Computed properties of Sc4HfTi3Ir6 (Cm)

Sc4HfTi3Ir6 was derived from Sc2Hf2Ir3 (R-3m) by replacing 75% of the Hf by Ti in an ordered pattern.

r2SCAN: meta-GGA DFT (VASP), gave the structure
PBEsol: plane-wave DFT (GPAW), relaxed for itself
PET-MAD-S 1.6: machine-learned potential, relaxed for itself

Computing times, on virtual CPUs of a shared Intel Xeon server
Method | k-points | One run
r2SCAN (VASP) | 7×4×7 | not given
r2SCAN (GPAW) | 7×4×7 | 41 min on 8 CPUs
PBEsol (GPAW) | 7×4×7 | 12 min on 8 CPUs
PET-MAD-S 1.6 | n/a | under 1 s on 1 CPU
One run is the wall time to compute the 14-atom cell from scratch, at fixed geometry with those k-points, plus any analysis of its bands, orbitals and charges, which differs between methods.

The density of states is a broadened average over interpolated bands, and can be 20% or more from the value at the Fermi level itself.

The crystal is monoclinic (Cm). Its primitive cell in extended XYZ format, in Å:
14
Lattice="2.2079 -3.8241 0 6.624 3.8244 -0.0011 -2.2088 1.2741 7.423" pbc="T T T"
Sc -0.006 -0.003 2.818
Sc 4.422 0.004 2.844
Sc 6.666 1.299 4.562
Sc 2.172 1.254 4.568
Ti 4.403 2.542 0.999
Ti 2.219 -1.268 1.011
Ti 2.207 -1.275 6.447
Hf 4.414 2.549 6.406
Ir 0.026 0.015 0.02
Ir 4.392 -0.014 0.025
Ir 0.037 0.021 5.726
Ir 4.369 -0.027 5.701
Ir 6.622 1.274 1.715
Ir 2.21 1.276 1.686

Method | Formation energy (eV/atom) | Volume per atom (Å³) | Bulk modulus (GPa) | Density of states within 0.4 eV of E_F (states/eV per atom)
r2SCAN | −1.011 | 17.91 | n/a | 0.39
PBEsol | −0.840 | 17.51 | n/a | 0.47
PET-MAD-S 1.6 | −0.978 | 17.91 | 141 | n/a

It has no band gap in r2SCAN.

At 0 K, PET-MAD-S 1.6 finds no imaginary vibration in a supercell of 28 atoms. Its r2SCAN energy of mixing from Sc2Hf2Ir3 and Sc2Ti2Ir3 in the R-3m structure is +8 meV/atom.